Relaxed structures: Mn2FeGe

In Mn2FeGe, every Ge atom was replaced by Si, Ga, Sn or Pb. Each began in the structure of Mn2FeGe, and the atoms and the lattice relaxed within its symmetry.

Mn2FeGe (P4/mmm), spin-polarized, relaxed in r2SCAN (VASP) (doubtful):
{"group": "P4/mmm", "cell": {"a": 3.865, "c": 3.426}, "sites": [["Fe", "1a", 0, 0, 0], ["Ge", "1c", 0.5, 0.5, 0], ["Mn", "2e", 0, 0.5, 0.5]]}

Mn2FeGe (P4/mmm), spin-polarized, relaxed in rMS-RPBEl (VASP):
{"group": "P4/mmm", "cell": {"a": 3.678, "c": 3.542}, "sites": [["Fe", "1a", 0, 0, 0], ["Ge", "1c", 0.5, 0.5, 0], ["Mn", "2e", 0, 0.5, 0.5]]}

Mn2FeSi (P4/mmm), spin-polarized, relaxed in r2SCAN (VASP) (doubtful):
{"group": "P4/mmm", "cell": {"a": 3.816, "c": 3.33}, "sites": [["Fe", "1a", 0, 0, 0], ["Mn", "2e", 0, 0.5, 0.5], ["Si", "1c", 0.5, 0.5, 0]]}

Mn2FeSi (P4/mmm), spin-polarized, relaxed in rMS-RPBEl (VASP):
{"group": "P4/mmm", "cell": {"a": 3.617, "c": 3.498}, "sites": [["Fe", "1a", 0, 0, 0], ["Mn", "2e", 0, 0.5, 0.5], ["Si", "1c", 0.5, 0.5, 0]]}

Mn2FeGa (P4/mmm), spin-polarized, relaxed in rMS-RPBEl (VASP) (doubtful):
{"group": "P4/mmm", "cell": {"a": 3.896, "c": 3.266}, "sites": [["Fe", "1a", 0, 0, 0], ["Ga", "1c", 0.5, 0.5, 0], ["Mn", "2e", 0, 0.5, 0.5]]}

Mn2FeSn (P4/mmm), spin-polarized, relaxed in r2SCAN (VASP) (doubtful):
{"group": "P4/mmm", "cell": {"a": 3.987, "c": 3.928}, "sites": [["Fe", "1a", 0, 0, 0], ["Mn", "2e", 0, 0.5, 0.5], ["Sn", "1c", 0.5, 0.5, 0]]}

Mn2FeSn (P4/mmm), spin-polarized, relaxed in rMS-RPBEl (VASP) (doubtful):
{"group": "P4/mmm", "cell": {"a": 3.976, "c": 3.663}, "sites": [["Fe", "1a", 0, 0, 0], ["Mn", "2e", 0, 0.5, 0.5], ["Sn", "1c", 0.5, 0.5, 0]]}

Mn2FePb (P4/mmm), spin-polarized, relaxed in rMS-RPBEl (VASP):
{"group": "P4/mmm", "cell": {"a": 4.155, "c": 3.679}, "sites": [["Fe", "1a", 0, 0, 0], ["Mn", "2e", 0, 0.5, 0.5], ["Pb", "1c", 0.5, 0.5, 0]]}

Mn2FeSn (P4/mmm), held on the lattice of Mn2FeGe, spin-polarized, relaxed in PBEsol (VASP):
{"group": "P4/mmm", "cell": {"a": 3.627, "c": 3.539}, "sites": [["Fe", "1a", 0, 0, 0], ["Mn", "2e", 0, 0.5, 0.5], ["Sn", "1c", 0.5, 0.5, 0]]}

Mn2FeSn (P4/mmm), held on the lattice of Mn2FeGe, spin-polarized, relaxed in r2SCAN (VASP) (doubtful):
{"group": "P4/mmm", "cell": {"a": 3.865, "c": 3.425}, "sites": [["Fe", "1a", 0, 0, 0], ["Mn", "2e", 0, 0.5, 0.5], ["Sn", "1c", 0.5, 0.5, 0]]}

Mn2FeSn (P4/mmm), held on the lattice of Mn2FeGe, spin-polarized, relaxed in rMS-RPBEl (VASP):
{"group": "P4/mmm", "cell": {"a": 3.679, "c": 3.541}, "sites": [["Fe", "1a", 0, 0, 0], ["Mn", "2e", 0, 0.5, 0.5], ["Sn", "1c", 0.5, 0.5, 0]]}
